Crystal record: CoRh3Si8 (Pm-3m)

CoRh3Si8 was derived from CoSi2 (Fm-3m) by replacing 75% of the Co by Rh in an ordered pattern.

We optimised the atoms and lattice with plane-wave r2SCAN in VASP, keeping the symmetry. For comparison we relaxed it with PBEsol (VASP).

Computing times, on virtual CPUs of a shared Intel Xeon server
Method | k-points | One run
r2SCAN (VASP) | 6×6×6 | 4.9 min on 1 CPU
PBEsol (VASP) | 6×6×6 | 79 s on 1 CPU
r2SCAN+rVV10 (VASP) | 6×6×6 | 6.5 min on 1 CPU
MS-B86bl (VASP) | 6×6×6 | 4.6 min on 2 CPUs
HSEsol (VASP) | 6×6×6 | 14 min on 16 CPUs
One run is the wall time to compute the 12-atom cell from scratch, at fixed geometry with those k-points, plus any analysis of its bands, orbitals and charges, which differs between methods. HSEsol (VASP) takes its exact exchange from every second k-point along each axis.

r2SCAN: This metal's shear constants change too much with the k-mesh or smearing to give. The properties listed below are for a state with no moment on Co. The thermal expansion is from quasi-harmonic theory to first order, for the perfect crystal. Against 74 measured crystals, r2SCAN's mean coefficient was typically 10% off, and one time in ten 30% or more. PBEsol's was no worse, at 9% and 21%. The phonons were computed in supercells, with k-meshes of their own and a smearing of 0.3 eV. The heat capacity is that of harmonic phonons and any free electrons at the static lattice, with the work of expansion. Against 65 measured crystals, the heat capacity in r2SCAN or PBEsol was typically 1.5% off, and one time in ten 5% or more.

Cubic, Pm-3m (No. 221), with a = 5.562 Å
Si 8g (0.262, 0.262, 0.262)
Rh 3d (0, 0, 1/2)
Co 1b (1/2, 1/2, 1/2)

At 0 K, r2SCAN finds no imaginary vibration at the zone centre.

Method | Formation energy (eV/atom) | Volume per atom (Å³) | Mean linear thermal expansion coefficient at 300 K (10⁻⁶/K) | Heat capacity at constant pressure at 300 K (J/(K·mol of atoms))
r2SCAN | −0.481 | 14.34 | 8.10 | 22.2
PBEsol | −0.576 | 14.29 | 7.74 | 22.2

It has no band gap in r2SCAN, and the states at the Fermi level are mainly Rh d, Si p and Co d. It has none in HSEsol either.